Relaxed structures from a DFT study of interstitial Cu in TiO2 (P42/mnm)

They can include metastable forms and reference structures, such as a clean host or a free molecule. Learned potentials proposed many of the starting structures, and made any amorphous part.

A periodic cell (CuO128Ti64, charge +2, atomic moments summing to 0.9 μB), relaxed in r2SCAN:
193
Lattice="-9.1927 -9.1927 0 9.1927 -9.1927 0 0 -9.1927 11.8124" pbc="T T T"
O 1.276 -16.86 0
O -1.381 -15.196 0
Ti 0 -13.786 0
O -3.217 -12.381 0.001
O 1.392 -12.39 0
O -5.873 -10.717 0.001
O -1.408 -10.585 0.002
O 3.2 -10.593 -0.001
O 7.75 -10.598 0.001
Cu -6.895 -9.192 0.001
Ti -4.306 -9.23 0.002
Ti 4.598 -9.202 0.006
O -3.155 -7.786 0
O 1.395 -7.791 0.001
O 6.003 -7.799 -0.001
O -5.983 -5.991 -0.001
O -1.395 -5.989 0.001
O 3.203 -5.995 0.001
Ti -4.576 -4.582 0.003
Ti 4.594 -4.597 0.001
O -3.203 -3.203 -0.001
O 1.386 -3.201 0.002
O -8.261 -10.051 1.409
O -5.531 -8.336 1.406
O -0.946 -17.493 1.523
Ti -2.322 -16.049 1.476
Ti 2.3 -15.966 1.516
O -3.694 -14.684 1.47
O 0.915 -14.656 1.49
O -5.513 -12.923 1.49
O -0.905 -12.893 1.472
O 3.693 -12.892 1.479
Ti -6.896 -11.61 1.517
Ti -2.254 -11.515 1.486
Ti 2.296 -11.484 1.471
Ti 6.878 -11.523 1.516
O -3.65 -10.083 1.524
O 0.898 -10.091 1.472
O 5.496 -10.097 1.481
O -0.904 -8.287 1.482
O 3.697 -8.294 1.473
Ti -2.265 -6.868 1.509
Ti 2.301 -6.894 1.472
O -3.688 -5.489 1.476
O 0.902 -5.493 1.479
O -0.91 -3.701 1.479
Ti 0.072 -18.401 2.947
O 1.409 -16.977 2.936
O -1.399 -15.18 2.95
Ti 4.608 -13.774 2.948
O -3.199 -12.399 2.95
O -6.006 -10.6 2.938
O 7.817 -10.607 2.942
Ti 0.009 -9.197 2.947
Ti 4.601 -9.187 2.946
O -3.224 -7.778 2.943
O -3.209 -16.973 2.958
O 3.21 -15.183 2.966
Ti -4.576 -13.812 2.992
Ti -0.013 -13.769 2.996
O -7.805 -12.395 2.967
O 1.388 -12.382 2.952
O 5.992 -12.387 2.965
O -1.387 -10.604 2.958
O 3.196 -10.591 2.952
Ti -4.659 -9.173 2.95
O 1.399 -7.794 2.951
O -1.396 -5.999 2.965
O 3.207 -6.003 2.954
Ti -0.004 -4.617 2.955
O 0.911 -19.284 4.433
O -0.887 -17.489 4.417
O 3.685 -17.486 4.434
Ti -2.267 -16.105 4.42
O -3.692 -14.691 4.442
O 0.896 -14.688 4.428
O 5.497 -14.687 4.428
O -5.493 -12.891 4.426
O -0.907 -12.888 4.441
O 3.695 -12.887 4.425
O 8.293 -12.892 4.429
Ti -2.335 -11.483 4.421
Ti 2.29 -11.491 4.412
Ti 6.925 -11.469 4.444
O -3.711 -10.088 4.417
O 0.902 -10.086 4.433
O 5.504 -10.088 4.428
O -0.908 -8.297 4.425
O 3.693 -8.3 4.433
Ti -2.327 -6.921 4.442
Ti 2.313 -6.899 4.416
O 0.9 -5.498 4.426
Ti 2.287 -16.089 4.467
Ti -6.872 -11.485 4.462
O -1.4 -19.775 5.913
Ti -0.008 -18.375 5.914
O -3.198 -16.994 5.9
O 1.394 -16.983 5.91
O -5.998 -15.188 5.907
O -1.4 -15.196 5.913
O 3.196 -15.187 5.906
Ti -4.59 -13.784 5.924
Ti -0.011 -13.796 5.928
Ti 4.607 -13.78 5.886
O -7.793 -12.389 5.906
O -3.199 -12.381 5.912
O 1.399 -12.39 5.907
O 5.995 -12.381 5.901
O -5.989 -10.594 5.911
O -1.401 -10.583 5.899
O 3.202 -10.594 5.903
Ti -4.585 -9.201 5.918
Ti -0.012 -9.184 5.895
Ti 4.604 -9.203 5.899
O -3.197 -7.801 5.914
O 1.392 -7.79 5.903
O -1.399 -6.003 5.902
Ti -0.006 -4.599 5.889
Ti -6.916 -16.09 7.35
Ti 2.308 -11.486 7.347
O -0.906 -22.078 7.372
Ti -2.331 -20.664 7.394
Ti 2.282 -20.679 7.397
O -3.71 -19.28 7.396
O 0.901 -19.278 7.38
O -5.508 -17.486 7.381
O -0.909 -17.49 7.385
O 3.693 -17.491 7.381
Ti -2.329 -16.108 7.369
Ti 2.305 -16.086 7.402
Ti 6.928 -16.093 7.393
O -8.297 -14.686 7.387
O -3.698 -14.686 7.385
O 0.9 -14.689 7.389
O 5.501 -14.689 7.372
O -5.498 -12.887 7.387
O -0.902 -12.89 7.385
O 3.699 -12.89 7.385
Ti -2.269 -11.461 7.374
O -3.69 -10.086 7.388
O 0.909 -10.091 7.38
O -0.887 -8.297 7.397
Ti -0.022 -22.958 8.821
O -5.985 -15.182 8.846
O -1.397 -15.191 8.848
Ti 4.607 -13.807 8.819
O -3.202 -12.386 8.848
O 1.385 -12.394 8.847
O -3.198 -21.59 8.863
O 1.388 -21.574 8.86
O -1.389 -19.797 8.854
O 3.196 -19.783 8.863
Ti -4.669 -18.365 8.867
Ti -0.007 -18.391 8.867
Ti 4.585 -18.38 8.866
O -7.784 -16.977 8.875
O -3.223 -16.97 8.871
O 1.399 -16.985 8.862
O 5.983 -16.973 8.856
O 3.207 -15.194 8.861
O 7.794 -15.178 8.864
Ti -4.593 -13.767 8.858
Ti -0.013 -13.803 8.866
O -1.375 -10.606 8.871
O 3.186 -10.6 8.876
Ti 0.062 -9.206 8.861
O 0.915 -23.847 10.324
O -0.904 -22.085 10.344
O 3.692 -22.084 10.334
Ti -2.276 -20.721 10.338
Ti 2.294 -20.683 10.341
O -3.651 -19.276 10.29
O 0.898 -19.282 10.34
O 5.499 -19.29 10.331
O -0.901 -17.48 10.331
O 3.697 -17.485 10.342
O 8.246 -17.494 10.289
Ti -2.283 -16.053 10.299
Ti 2.298 -16.093 10.343
Ti 6.849 -16.061 10.329
Ti -6.895 -15.965 10.297
O -3.688 -14.683 10.334
O 0.901 -14.685 10.335
O 5.499 -14.684 10.342
O -0.909 -12.895 10.337
O 3.68 -12.921 10.324
Ti 2.294 -11.609 10.297
Ti -2.333 -11.515 10.304
O -5.528 -17.525 10.404
O 0.933 -10.049 10.407
Ti -0.003 -18.374 11.808
Ti 8.902 -18.348 11.811
Ti -0.02 -13.8 11.811

A periodic cell (CuO52Ti26, charge +1), relaxed in r2SCAN:
79
Lattice="9.1927 0 -2.9531 0 4.5963 -8.8593 4.5963 9.1927 0" pbc="T T T"
Ti 6.909 6.979 -10.36
O 8.284 10.054 -10.353
O 10.155 12.899 -10.375
O 8.256 5.494 -10.298
O 10.125 8.334 -10.324
Ti 11.519 11.429 -10.314
Cu 2.321 4.611 -8.905
Ti 4.899 4.567 -8.85
Ti 9.282 4.574 -8.904
O 6.048 6.02 -8.852
O 10.615 5.998 -8.885
O 1.259 6.147 -8.865
O 3.219 7.792 -8.863
O 7.822 7.814 -8.863
Ti 4.609 9.199 -8.859
O 5.991 10.596 -8.86
O 10.585 10.611 -8.851
O 7.946 12.242 -8.859
O 12.401 12.379 -8.865
Ti 9.225 9.196 -8.835
O 0.888 3.706 -7.412
O 3.733 5.49 -7.413
O 8.308 5.51 -7.388
Ti 6.971 6.923 -7.364
Ti 2.295 6.981 -7.364
O 5.522 8.303 -7.389
O 10.109 8.299 -7.388
O 3.707 10.084 -7.378
O 8.292 10.053 -7.362
O 12.912 10.083 -7.395
Ti 6.934 11.4 -7.372
Ti 11.607 11.447 -7.379
O 5.564 3.713 -7.338
Ti 4.555 4.623 -5.953
O 3.195 3.201 -5.924
O 7.817 3.198 -5.902
Ti 9.142 4.605 -5.946
O 6.01 6.019 -5.905
O 10.589 6.006 -5.92
O 3.218 7.801 -5.907
O 7.822 7.796 -5.889
Ti 4.637 9.154 -5.901
Ti 9.249 9.197 -5.86
O 6.008 10.582 -5.897
O 10.592 10.599 -5.918
O 10.12 3.744 -4.454
O 12.845 10.082 -4.48
Ti 2.301 2.301 -4.43
Ti 6.798 2.341 -4.435
O 0.908 3.695 -4.428
O 5.494 3.714 -4.425
O 3.7 5.506 -4.438
O 8.297 5.5 -4.425
Ti 2.307 6.901 -4.406
Ti 6.893 6.879 -4.449
Ti 11.449 6.888 -4.446
O 5.516 8.289 -4.427
O 10.102 8.293 -4.422
O 8.307 10.102 -4.43
Ti 8.937 0.053 -2.965
O 3.206 3.215 -2.968
O 7.823 3.186 -2.966
Ti 4.574 4.639 -2.96
Ti 9.211 4.607 -2.979
O 5.995 5.993 -2.957
O 3.203 7.775 -2.957
O 12.367 7.78 -2.958
O 1.422 1.4 -2.94
O 6.009 1.422 -2.949
O 10.591 5.986 -2.949
O 7.796 7.8 -2.929
Ti 4.66 9.165 -2.913
Ti 9.133 9.22 -2.908
Ti 2.288 2.405 -1.494
O 5.508 3.714 -1.482
O 3.694 5.492 -1.471
Ti 6.941 6.807 -1.495
O 5.478 8.301 -1.457
O 3.732 0.902 -1.448

A periodic cell (CuO52Ti26, charge +3, net moment 2 μB), relaxed in HSE06:
79
Lattice="9.1927 0 -2.9531 0 4.5963 -8.8593 4.5963 9.1927 0" pbc="T T T"
Ti 6.908 6.99 -10.394
O 10.16 12.91 -10.38
O 8.276 5.474 -10.299
O 10.131 8.332 -10.327
O 8.302 10.054 -10.346
Ti 11.528 11.398 -10.275
Cu 2.325 4.598 -8.862
Ti 4.973 4.59 -8.867
Ti 9.365 4.694 -8.882
O 6.05 6.039 -8.857
O 10.632 6.031 -8.878
O 1.323 6.153 -8.862
O 3.236 7.801 -8.862
O 7.836 7.807 -8.865
Ti 4.619 9.197 -8.863
O 6.009 10.587 -8.86
O 7.923 12.235 -8.859
O 12.433 12.346 -8.877
Ti 9.256 9.139 -8.818
O 10.617 10.599 -8.843
O 1.041 3.822 -7.524
O 3.61 5.381 -7.523
O 8.347 5.496 -7.418
Ti 6.979 6.956 -7.376
Ti 2.307 7.054 -7.351
O 5.541 8.323 -7.382
O 10.134 8.306 -7.375
O 8.313 10.039 -7.366
O 3.726 10.064 -7.377
Ti 6.964 11.317 -7.37
Ti 11.643 11.494 -7.401
O 5.578 3.726 -7.344
O 12.948 10.076 -7.35
Ti 9.13 4.579 -5.968
O 3.22 3.166 -5.92
O 7.828 3.194 -5.909
Ti 4.558 4.552 -5.924
O 5.993 6.029 -5.938
O 10.62 6.019 -5.922
O 3.256 7.792 -5.904
O 7.814 7.771 -5.894
Ti 4.66 9.154 -5.908
O 6.012 10.606 -5.899
O 10.607 10.594 -5.908
Ti 9.305 9.216 -5.848
O 5.489 3.715 -4.467
O 3.719 5.484 -4.451
Ti 6.864 6.878 -4.505
O 12.859 10.062 -4.471
Ti 2.327 2.314 -4.438
Ti 6.791 2.298 -4.416
O 0.928 3.719 -4.448
O 10.119 3.75 -4.449
O 8.297 5.484 -4.44
Ti 11.442 6.832 -4.437
O 5.524 8.308 -4.412
O 10.087 8.293 -4.398
O 8.313 10.074 -4.415
Ti 2.389 6.929 -4.345
O 3.233 3.187 -2.965
O 7.814 3.186 -2.973
Ti 4.587 4.638 -2.955
Ti 9.175 4.653 -2.993
O 5.987 6 -2.957
O 10.595 5.979 -2.951
O 12.384 7.747 -2.958
Ti 13.463 9.192 -2.952
O 1.427 1.434 -2.941
O 5.997 1.442 -2.94
O 3.247 7.759 -2.923
O 7.803 7.76 -2.944
Ti 9.076 9.114 -2.935
Ti 4.7 9.264 -2.941
Ti 2.273 2.48 -1.492
O 5.518 3.727 -1.485
O 3.704 5.467 -1.48
Ti 6.935 6.742 -1.513
O 3.608 0.778 -1.342
O 5.636 8.41 -1.338

A periodic cell (CuO52Ti26, charge +2, net moment 1 μB), relaxed in HSE06:
79
Lattice="9.1927 0 -2.9531 0 4.5963 -8.8593 4.5963 9.1927 0" pbc="T T T"
Ti 6.913 6.988 -10.387
O 10.158 12.901 -10.37
O 8.278 5.485 -10.308
O 10.129 8.33 -10.326
O 8.304 10.058 -10.346
Ti 11.523 11.4 -10.284
Cu 2.326 4.599 -8.861
Ti 4.97 4.587 -8.854
Ti 9.356 4.618 -8.927
O 6.068 6.03 -8.854
O 10.634 6.015 -8.887
O 1.335 6.135 -8.863
O 3.232 7.802 -8.862
O 7.834 7.81 -8.862
Ti 4.619 9.194 -8.864
O 6.011 10.588 -8.859
O 7.909 12.253 -8.857
O 12.417 12.358 -8.874
Ti 9.246 9.158 -8.817
O 10.613 10.596 -8.848
O 0.945 3.759 -7.453
O 3.707 5.437 -7.447
O 8.333 5.503 -7.397
Ti 6.992 6.941 -7.37
O 5.532 8.316 -7.382
O 10.125 8.301 -7.381
O 8.314 10.048 -7.369
O 3.726 10.072 -7.381
O 12.941 10.08 -7.373
Ti 6.967 11.327 -7.368
Ti 11.66 11.457 -7.39
O 5.573 3.722 -7.344
Ti 2.298 7.041 -7.348
Ti 4.547 4.605 -5.965
Ti 9.128 4.595 -5.984
O 3.209 3.178 -5.922
O 7.825 3.193 -5.907
O 6.015 6.026 -5.917
O 10.615 6.006 -5.924
O 3.238 7.8 -5.901
O 7.82 7.785 -5.892
Ti 4.658 9.154 -5.902
O 6.025 10.589 -5.893
O 10.611 10.596 -5.91
Ti 9.309 9.199 -5.835
Ti 6.885 6.889 -4.487
O 12.863 10.067 -4.472
Ti 2.328 2.308 -4.437
Ti 6.776 2.336 -4.428
O 0.917 3.709 -4.446
O 5.495 3.709 -4.44
O 10.119 3.743 -4.445
O 3.723 5.49 -4.445
O 8.309 5.489 -4.436
Ti 11.434 6.85 -4.445
Ti 2.365 6.913 -4.369
O 5.52 8.301 -4.417
O 10.102 8.287 -4.421
O 8.325 10.084 -4.418
O 3.219 3.202 -2.97
O 7.82 3.192 -2.968
Ti 4.589 4.637 -2.962
Ti 9.183 4.638 -2.994
O 6.005 5.992 -2.961
O 10.599 5.978 -2.953
O 12.366 7.759 -2.962
Ti 13.465 9.199 -2.963
O 1.438 1.421 -2.939
O 6.015 1.432 -2.944
O 3.226 7.763 -2.945
O 7.799 7.775 -2.933
Ti 4.708 9.205 -2.9
Ti 9.081 9.183 -2.889
Ti 2.268 2.469 -1.494
O 5.518 3.718 -1.482
O 3.713 5.474 -1.481
Ti 6.94 6.756 -1.512
O 3.705 0.841 -1.413
O 5.538 8.353 -1.413

A periodic cell (CuO52Ti26, charge +1), relaxed in HSE06:
79
Lattice="9.1927 0 -2.9531 0 4.5963 -8.8593 4.5963 9.1927 0" pbc="T T T"
Ti 6.896 6.957 -10.366
O 8.288 10.069 -10.35
O 10.131 12.909 -10.361
O 8.285 5.493 -10.336
O 10.098 8.336 -10.328
Ti 11.493 11.436 -10.324
Ti 4.811 4.579 -8.889
Ti 9.182 4.597 -8.866
O 6.046 6.003 -8.868
O 10.604 6.015 -8.876
O 1.31 6.098 -8.896
O 3.192 7.804 -8.866
O 7.798 7.8 -8.864
Ti 4.592 9.181 -8.866
O 6 10.584 -8.863
O 10.589 10.599 -8.86
O 7.887 12.283 -8.894
O 12.372 12.386 -8.854
Ti 9.186 9.191 -8.848
Cu 2.304 4.593 -8.16
O 5.508 3.709 -7.374
O 8.302 5.495 -7.384
O 3.788 5.58 -7.351
Ti 6.928 6.914 -7.368
Ti 2.31 7.055 -7.351
O 5.494 8.297 -7.385
O 10.087 8.3 -7.384
O 3.708 10.088 -7.38
O 8.29 10.051 -7.372
O 12.907 10.09 -7.387
Ti 6.892 11.325 -7.357
Ti 11.557 11.447 -7.387
O 5.405 12.814 -7.353
O 3.188 3.181 -5.917
O 7.79 3.19 -5.91
Ti 4.616 4.607 -5.923
Ti 9.168 4.564 -5.923
O 6.022 6.001 -5.901
O 10.588 5.999 -5.916
O 3.183 7.828 -5.889
O 7.796 7.786 -5.901
Ti 4.615 9.185 -5.896
Ti 9.253 9.165 -5.877
O 6.02 10.557 -5.884
O 10.592 10.599 -5.912
Ti 11.469 6.894 -4.462
O 12.85 10.067 -4.458
Ti 6.831 2.317 -4.428
Ti 2.333 2.355 -4.427
O 0.894 3.7 -4.434
O 5.491 3.711 -4.43
O 10.09 3.722 -4.448
O 3.704 5.492 -4.434
O 8.3 5.493 -4.43
Ti 2.282 6.858 -4.42
Ti 6.903 6.885 -4.439
O 5.487 8.287 -4.428
O 10.086 8.292 -4.432
O 8.313 10.092 -4.426
O 6 1.425 -2.955
O 3.194 3.202 -2.962
O 7.799 3.191 -2.965
Ti 4.587 4.638 -2.954
Ti 9.187 4.626 -2.976
O 6.001 5.998 -2.958
O 3.189 7.773 -2.956
O 7.787 7.792 -2.95
O 12.354 7.782 -2.968
Ti 13.59 9.205 -2.985
O 1.411 1.401 -2.949
O 10.594 5.994 -2.95
Ti 4.647 9.159 -2.937
Ti 9.123 9.236 -2.94
O 3.72 0.89 -1.465
Ti 2.26 2.307 -1.492
O 5.493 3.709 -1.477
O 3.703 5.488 -1.478
Ti 6.915 6.878 -1.485
O 5.476 8.305 -1.469

A periodic cell (CuO52Ti26, net moment 1 μB), relaxed in HSE06:
79
Lattice="9.1927 0 -2.9531 0 4.5963 -8.8593 4.5963 9.1927 0" pbc="T T T"
Ti 6.891 6.993 -10.368
O 10.137 12.914 -10.374
O 8.282 5.492 -10.329
O 10.098 8.342 -10.325
O 8.284 10.069 -10.347
Ti 11.493 11.418 -10.329
Ti 4.863 4.605 -8.893
Ti 9.218 4.599 -8.883
O 6.056 6.012 -8.875
O 10.595 6 -8.866
O 1.306 6.119 -8.875
O 3.194 7.809 -8.862
O 7.811 7.808 -8.861
Ti 4.618 9.216 -8.861
O 5.995 10.584 -8.863
O 10.59 10.604 -8.863
O 7.89 12.285 -8.913
O 12.373 12.376 -8.86
Ti 9.178 9.2 -8.847
Cu 2.311 4.606 -8.234
O 5.527 3.726 -7.382
O 8.3 5.498 -7.378
O 3.795 5.574 -7.365
Ti 2.298 7.076 -7.415
O 5.482 8.283 -7.392
O 10.092 8.299 -7.388
O 3.694 10.077 -7.39
O 8.306 10.057 -7.372
O 12.901 10.081 -7.388
Ti 11.601 11.437 -7.393
Ti 6.976 6.919 -7.331
Ti 6.934 11.36 -7.277
O 5.426 12.835 -7.346
O 3.225 3.236 -5.984
Ti 4.601 4.613 -5.958
O 7.794 3.189 -5.911
Ti 9.173 4.54 -5.942
O 6.031 6.015 -5.903
O 10.591 5.992 -5.916
O 3.171 7.811 -5.891
O 7.801 7.798 -5.907
Ti 4.63 9.142 -5.904
Ti 9.276 9.147 -5.877
O 5.968 10.517 -5.936
O 10.591 10.603 -5.912
Ti 2.325 2.296 -4.466
Ti 2.284 6.848 -4.451
Ti 11.475 6.901 -4.49
O 12.843 10.059 -4.453
Ti 6.782 2.321 -4.421
O 0.879 3.706 -4.431
O 5.489 3.711 -4.425
O 10.084 3.729 -4.445
O 3.704 5.498 -4.436
O 8.298 5.496 -4.428
Ti 6.87 6.841 -4.389
O 5.479 8.281 -4.423
O 10.095 8.288 -4.436
O 8.327 10.081 -4.429
O 7.802 3.194 -2.965
Ti 4.529 4.604 -2.96
Ti 9.174 4.653 -2.983
O 6.007 6.002 -2.963
O 3.179 7.765 -2.954
O 7.784 7.797 -2.953
O 12.358 7.78 -2.965
Ti 13.557 9.218 -2.976
O 1.387 1.366 -2.892
O 6.007 1.436 -2.95
O 3.222 3.23 -2.894
O 10.584 5.992 -2.948
Ti 4.66 9.165 -2.919
Ti 9.079 9.207 -2.923
O 3.727 0.892 -1.471
Ti 2.252 2.323 -1.535
O 5.507 3.72 -1.472
O 3.709 5.5 -1.471
O 5.459 8.291 -1.467
Ti 6.895 6.877 -1.415

A periodic cell (CuO52Ti26, charge +3), relaxed in HSE06:
79
Lattice="9.1927 0 -2.9531 0 4.5963 -8.8593 4.5963 9.1927 0" pbc="T T T"
Ti 6.922 7.012 -10.39
O 10.152 12.892 -10.383
O 8.285 5.49 -10.297
O 10.117 8.307 -10.34
O 8.315 10.077 -10.336
Ti 11.518 11.376 -10.276
Cu 2.327 4.599 -8.859
Ti 4.965 4.605 -8.9
Ti 9.359 4.627 -8.901
O 6.06 6.038 -8.856
O 10.636 6.015 -8.875
O 1.35 6.073 -8.864
O 3.226 7.803 -8.861
O 7.83 7.808 -8.863
Ti 4.616 9.196 -8.867
O 6.018 10.584 -8.861
O 7.895 12.314 -8.856
O 12.392 12.36 -8.861
Ti 9.228 9.149 -8.815
O 10.619 10.583 -8.844
O 3.543 5.367 -7.622
O 0.887 3.699 -7.378
O 5.563 3.736 -7.358
O 8.324 5.495 -7.373
Ti 6.995 6.9 -7.367
O 5.534 8.317 -7.387
O 10.13 8.304 -7.38
O 3.732 10.066 -7.371
O 8.31 10.061 -7.386
Ti 11.608 11.521 -7.402
Ti 2.29 7.031 -7.332
O 12.951 10.082 -7.343
Ti 6.9 11.308 -7.345
Ti 9.133 4.578 -5.961
O 3.201 3.173 -5.926
O 7.831 3.184 -5.908
Ti 4.597 4.516 -5.884
O 5.98 6.03 -5.935
O 10.627 6.005 -5.923
O 3.256 7.776 -5.912
O 7.806 7.783 -5.893
Ti 4.667 9.101 -5.928
Ti 9.301 9.222 -5.856
O 6.027 10.573 -5.884
O 10.606 10.602 -5.91
O 5.486 3.712 -4.475
O 3.724 5.484 -4.457
Ti 6.892 6.906 -4.494
O 12.875 10.049 -4.459
Ti 2.33 2.317 -4.439
Ti 6.825 2.275 -4.418
O 0.919 3.701 -4.432
O 10.123 3.727 -4.428
O 8.3 5.485 -4.437
Ti 11.419 6.889 -4.443
O 5.518 8.306 -4.407
O 10.11 8.292 -4.444
O 8.323 10.092 -4.43
Ti 2.366 6.909 -4.346
O 6.039 1.429 -2.961
O 3.22 3.218 -2.978
O 7.812 3.2 -2.974
Ti 9.2 4.647 -2.995
O 10.6 5.978 -2.954
O 12.375 7.745 -2.962
Ti 4.666 9.31 -2.984
O 1.444 1.426 -2.935
Ti 4.581 4.686 -2.938
O 5.986 6.015 -2.947
O 3.257 7.756 -2.929
O 7.798 7.774 -2.949
Ti 9.087 9.188 -2.913
Ti 13.471 9.173 -2.921
O 3.762 0.897 -1.482
Ti 2.328 2.492 -1.514
O 5.513 3.722 -1.494
O 3.712 5.471 -1.477
Ti 6.947 6.765 -1.528
O 5.708 8.422 -1.231

A periodic cell (CuO52Ti26, charge +3, net moment 2 μB), relaxed in DD-RSH-CAM:
79
Lattice="9.1927 0 -2.9531 0 4.5963 -8.8593 4.5963 9.1927 0" pbc="T T T"
Ti 6.909 6.99 -10.389
O 10.157 12.909 -10.369
O 8.28 5.475 -10.309
O 10.125 8.335 -10.328
O 8.308 10.052 -10.346
Ti 11.527 11.398 -10.281
Cu 2.325 4.598 -8.861
Ti 4.972 4.6 -8.864
Ti 9.346 4.684 -8.884
O 6.058 6.042 -8.861
O 10.634 6.041 -8.879
O 1.351 6.143 -8.863
O 3.228 7.811 -8.863
O 7.83 7.808 -8.864
Ti 4.619 9.196 -8.864
O 6.016 10.578 -8.859
O 7.895 12.246 -8.859
O 12.43 12.345 -8.878
Ti 9.249 9.149 -8.82
O 10.623 10.596 -8.842
O 1.05 3.839 -7.533
O 3.601 5.365 -7.535
O 5.576 3.73 -7.353
O 8.351 5.496 -7.422
Ti 6.971 6.953 -7.372
O 5.535 8.324 -7.379
O 10.129 8.309 -7.372
O 8.318 10.039 -7.363
O 3.728 10.062 -7.375
Ti 6.965 11.316 -7.366
Ti 11.628 11.484 -7.392
Ti 2.302 7.059 -7.35
O 12.955 10.077 -7.346
Ti 9.14 4.587 -5.967
O 3.216 3.157 -5.92
O 7.823 3.192 -5.91
Ti 4.561 4.559 -5.924
O 5.998 6.03 -5.937
O 10.621 6.019 -5.92
O 3.248 7.793 -5.904
O 7.812 7.771 -5.896
Ti 4.656 9.158 -5.905
O 6.02 10.601 -5.901
O 10.612 10.597 -5.905
Ti 9.295 9.208 -5.849
O 0.925 3.721 -4.456
O 5.483 3.714 -4.469
O 10.115 3.751 -4.452
O 3.722 5.482 -4.453
Ti 6.878 6.886 -4.49
O 12.862 10.058 -4.463
Ti 2.326 2.31 -4.437
Ti 6.806 2.309 -4.424
O 8.304 5.481 -4.445
Ti 11.453 6.837 -4.442
Ti 2.373 6.918 -4.363
O 5.522 8.31 -4.41
O 10.084 8.293 -4.394
O 8.318 10.07 -4.408
O 3.224 3.191 -2.963
O 7.809 3.192 -2.974
Ti 4.59 4.633 -2.959
Ti 9.183 4.645 -2.992
O 5.995 5.999 -2.957
O 10.601 5.981 -2.953
O 12.376 7.746 -2.955
Ti 13.466 9.183 -2.954
O 1.429 1.442 -2.941
O 6 1.442 -2.939
O 3.24 7.758 -2.926
O 7.8 7.75 -2.942
Ti 9.096 9.123 -2.932
Ti 4.693 9.253 -2.94
Ti 2.273 2.481 -1.496
O 5.516 3.729 -1.489
O 3.71 5.466 -1.483
Ti 6.938 6.737 -1.513
O 3.6 0.759 -1.332
O 5.646 8.426 -1.326

A periodic cell (CuO52Ti26, charge +2, net moment 1 μB), relaxed in DD-RSH-CAM:
79
Lattice="9.1927 0 -2.9531 0 4.5963 -8.8593 4.5963 9.1927 0" pbc="T T T"
Ti 6.917 6.989 -10.385
O 10.157 12.901 -10.359
O 8.279 5.486 -10.319
O 10.126 8.336 -10.324
O 8.308 10.052 -10.349
Ti 11.519 11.399 -10.287
Cu 2.326 4.599 -8.861
Ti 4.973 4.61 -8.855
Ti 9.339 4.625 -8.923
O 6.079 6.035 -8.857
O 10.638 6.023 -8.892
O 1.36 6.151 -8.864
O 3.227 7.813 -8.864
O 7.831 7.81 -8.86
Ti 4.62 9.195 -8.863
O 6.016 10.577 -8.858
O 7.885 12.238 -8.857
O 12.414 12.353 -8.874
Ti 9.243 9.159 -8.818
O 10.618 10.591 -8.846
O 0.94 3.769 -7.459
O 3.712 5.43 -7.456
O 5.573 3.725 -7.354
O 8.337 5.503 -7.401
Ti 6.985 6.944 -7.361
Ti 2.294 7.05 -7.356
O 5.529 8.319 -7.378
O 10.122 8.303 -7.378
O 8.319 10.041 -7.363
O 3.726 10.07 -7.379
O 12.944 10.081 -7.368
Ti 6.973 11.322 -7.367
Ti 11.641 11.457 -7.387
Ti 4.557 4.6 -5.96
Ti 9.137 4.598 -5.981
O 3.206 3.17 -5.925
O 7.821 3.192 -5.91
O 6.02 6.029 -5.917
O 10.617 6.008 -5.927
O 3.233 7.801 -5.901
O 7.818 7.782 -5.89
Ti 4.652 9.163 -5.9
O 6.029 10.588 -5.893
O 10.615 10.598 -5.905
Ti 9.301 9.196 -5.838
O 0.913 3.713 -4.455
O 10.114 3.75 -4.451
Ti 11.443 6.848 -4.454
Ti 6.886 6.893 -4.472
O 12.863 10.065 -4.462
Ti 2.326 2.305 -4.436
Ti 6.795 2.336 -4.429
O 5.492 3.709 -4.446
O 3.728 5.486 -4.449
O 8.312 5.488 -4.439
Ti 2.362 6.906 -4.385
O 5.516 8.305 -4.413
O 10.098 8.287 -4.417
O 8.33 10.079 -4.41
O 3.213 3.203 -2.971
O 7.815 3.198 -2.969
Ti 4.594 4.629 -2.963
Ti 9.188 4.637 -2.994
O 6.009 5.991 -2.961
O 10.601 5.98 -2.955
O 12.355 7.754 -2.96
Ti 13.463 9.177 -2.962
O 1.439 1.428 -2.935
O 6.019 1.437 -2.943
O 3.22 7.758 -2.945
O 7.795 7.768 -2.928
Ti 4.696 9.206 -2.904
Ti 9.099 9.175 -2.894
Ti 2.265 2.474 -1.495
O 5.517 3.721 -1.483
O 3.716 5.471 -1.484
Ti 6.945 6.747 -1.505
O 3.71 0.83 -1.406
O 5.534 8.361 -1.405
